Zr7TiSi4 (Amm2)

This crystal was derived from Zr2Si (I4/mcm) by replacing 12.5% of the Zr by Ti in an ordered pattern.

Structure relaxed by r2SCAN in the program VASP. Also run on that structure: TM (VASP). Relaxed separately: PBEsol (VASP) and the machine-learned potential PET-OMat-S.

Computing times, on virtual CPUs of a shared Intel Xeon server
Method | k-points | One run
r2SCAN (VASP) | 6×5×5 | not given
r2SCAN (GPAW) | 6×5×5 | 30 min on 8 CPUs
PBEsol (VASP) | 6×5×5 | not given
TM (VASP) | 6×5×5 | not given
PET-OMat-S | n/a | under 1 s on 1 CPU
PBEsol+DMFT (w2dynamics) | 6×6×6 | not given
One run is the wall time to compute the 12-atom cell from scratch, at fixed geometry with those k-points, plus any analysis of its bands, orbitals and charges, which differs between methods. DMFT's k-points and times are for primitive cells, which can have fewer atoms, and one run covers its bands and all the iterations of its loop.

TM is Tao and Mo's meta-GGA, which comes from an expansion of the density matrix. The density of states is a broadened average over interpolated bands, and can be 20% or more from the value at the Fermi level itself.

Property | Method and value
Formation energy (eV/atom) | r2SCAN gives −0.801, PBEsol gives −0.814, PET-OMat-S gives −0.754
Volume per atom (Å³) | r2SCAN gives 18.93, PBEsol gives 18.43, PET-OMat-S gives 19.03
Bulk modulus (GPa) | PET-OMat-S gives 123
Density of states within 0.4 eV of E_F (states/eV per atom) | r2SCAN gives 0.53, PBEsol gives 0.62, TM gives 0.60

It has no band gap in r2SCAN, and the states at the Fermi level are mainly Zr d. Dynamical mean-field theory (PBEsol+DMFT in w2dynamics; U = 3.7 eV and J = 0.57 eV on Ti d) describes the paramagnet at 600 K. Such results depend on U and J. The paramagnet is a Fermi liquid. It has a mass enhancement of 1.0 and no large unscreened d moment.

At 0 K, PET-OMat-S finds no imaginary vibration in a supercell of 24 atoms. Its r2SCAN energy of mixing from Zr2Si and Ti2Si in the I4/mcm structure is +21 meV/atom.

Orthorhombic, Amm2 (No. 38), with a = 5.251 Å, b = 9.261 Å, c = 9.345 Å
Si 8f (0.245, 0.254, 0.249)
Ti 2a (0, 0, 0.659)
Zr 2b (1/2, 0, 0.158), 2b (1/2, 0, 0.842), 2a (0, 0, 0.346), 4e (1/2, 0.343, 0.000), 4d (0, 0.343, 0.500)